Relaxed structures: TiMo3STe7

One point defect at a time was put into TiMo3STe7: Ti-on-Te antisite (site 2 of 7); Mo-on-Te antisite (site 4 of 7); Te vacancy (site 7 of 7). The perfect cell has 24 atoms. Its lattice was held, and the atoms relaxed.

TiMo3STe7 (Pm), relaxed in r2SCAN+rVV10:
{"group": "Pm", "cell": {"a": 6.149, "b": 3.524, "c": 13.966, "beta": 90.47}, "sites": [["Mo", "1a", 0.8369, 0, 0.753], ["Mo", "1b", 0.3378, 0.5, 0.7537], ["Mo", "1b", 0.6798, 0.5, 0.2419], ["S", "1a", 0.8235, 0, 0.1415], ["Te", "1a", 0.1686, 0, 0.6247], ["Te", "1a", 0.1713, 0, 0.8815], ["Te", "1a", 0.8273, 0, 0.3777], ["Te", "1b", 0.3318, 0.5, 0.3676], ["Te", "1b", 0.3356, 0.5, 0.1133], ["Te", "1b", 0.6671, 0.5, 0.6246], ["Te", "1b", 0.6737, 0.5, 0.8823], ["Ti", "1a", 0.1467, 0, 0.2383]]}

A neutral Mo-on-Te antisite (site 4 of 7) in TiMo3STe7 (Pm), 24-atom cell, relaxed in r2SCAN+rVV10:
24
Lattice="0 7.0487 0 -6.1486 3.5243 -0.0222 0.0653 3.5243 13.9655" pbc="T T T"
Te -2.088 1.763 1.612
Te -2.088 5.286 1.612
S -5.083 3.524 1.998
S -5.086 7.049 2.008
Ti -0.918 7.049 3.348
Ti -0.932 3.524 3.368
Mo -4.187 5.283 3.417
Mo -4.187 8.814 3.417
Te -2.041 5.296 5.164
Te -2.041 8.802 5.164
Te -5.097 7.049 5.284
Te -5.121 10.573 5.295
Te -0.954 3.524 8.649
Te -4.022 5.295 8.633
Te -4.022 8.802 8.633
Mo -0.981 7.049 8.89
Mo -1.932 5.387 10.431
Mo -5.063 7.049 10.421
Mo -1.932 8.71 10.431
Mo -5.195 10.573 10.384
Te -4.063 8.807 12.247
Te -4.063 12.339 12.247
Te -0.95 10.573 12.264
Te -0.955 7.049 12.405

A neutral Mo-on-Te antisite (site 4 of 7) in TiMo3STe7 (Pm), 24-atom cell, relaxed in rVV10:
24
Lattice="0 7.1529 0 -6.2406 3.5765 -0.0229 0.0677 3.5765 13.995" pbc="T T T"
Te -2.107 1.787 1.59
Te -2.107 5.366 1.59
S -5.155 3.576 1.976
S -5.163 7.153 1.985
Ti -0.912 7.153 3.344
Ti -0.927 3.576 3.364
Mo -4.248 5.365 3.406
Mo -4.248 8.941 3.406
Te -2.062 5.375 5.183
Te -2.062 8.931 5.183
Te -5.171 7.153 5.316
Te -5.193 10.729 5.326
Te -4.087 5.374 8.634
Te -4.087 8.932 8.634
Te -0.973 3.576 8.652
Mo -1.007 7.153 8.878
Mo -5.291 10.729 10.407
Mo -1.963 5.478 10.459
Mo -5.143 7.153 10.455
Mo -1.963 8.828 10.459
Te -4.131 8.94 12.311
Te -0.972 10.729 12.322
Te -4.131 12.518 12.311
Te -0.973 7.153 12.475

A neutral Te vacancy (site 7 of 7) in TiMo3STe7 (Pm), 24-atom cell, relaxed in r2SCAN+rVV10:
23
Lattice="0 7.0487 0 -6.1486 3.5243 -0.0222 0.0653 3.5243 13.9655" pbc="T T T"
Te -2.003 1.768 1.553
Te -2.003 5.28 1.553
S -4.999 3.524 1.939
S -4.988 7.049 1.957
Ti -0.834 3.524 3.309
Ti -0.838 7.049 3.304
Mo -4.109 5.282 3.361
Mo -4.109 8.815 3.361
Te -1.963 5.286 5.11
Te -1.963 8.812 5.11
Te -5.012 7.049 5.246
Te -5.022 10.573 5.241
Te -1.048 7.049 8.681
Te -1.094 3.524 8.763
Te -4.098 5.247 8.755
Te -4.098 8.85 8.755
Mo -2.041 5.367 10.526
Mo -5.154 7.049 10.503
Mo -2.041 8.73 10.526
Mo -5.248 10.573 10.516
Te -4.143 8.806 12.31
Te -1.052 10.573 12.299
Te -4.143 12.34 12.31

A neutral Te vacancy (site 7 of 7) in TiMo3STe7 (Pm), 24-atom cell, relaxed in rVV10:
23
Lattice="0 7.1529 0 -6.2406 3.5765 -0.0229 0.0677 3.5765 13.995" pbc="T T T"
Te -2.041 1.795 1.533
Te -2.041 5.358 1.533
S -5.091 3.576 1.93
S -5.081 7.153 1.945
Ti -0.85 3.576 3.312
Ti -0.855 7.153 3.309
Mo -4.185 5.363 3.361
Mo -4.185 8.943 3.361
Te -2.002 5.364 5.138
Te -2.002 8.942 5.138
Te -5.104 7.153 5.287
Te -5.111 10.729 5.279
Te -1.051 7.153 8.659
Te -1.092 3.576 8.761
Te -4.145 5.326 8.754
Te -4.145 8.98 8.754
Mo -5.215 7.153 10.528
Mo -5.327 10.729 10.543
Mo -2.051 5.457 10.552
Mo -2.051 8.849 10.552
Te -4.192 8.937 12.366
Te -1.052 10.729 12.352
Te -4.192 12.521 12.366
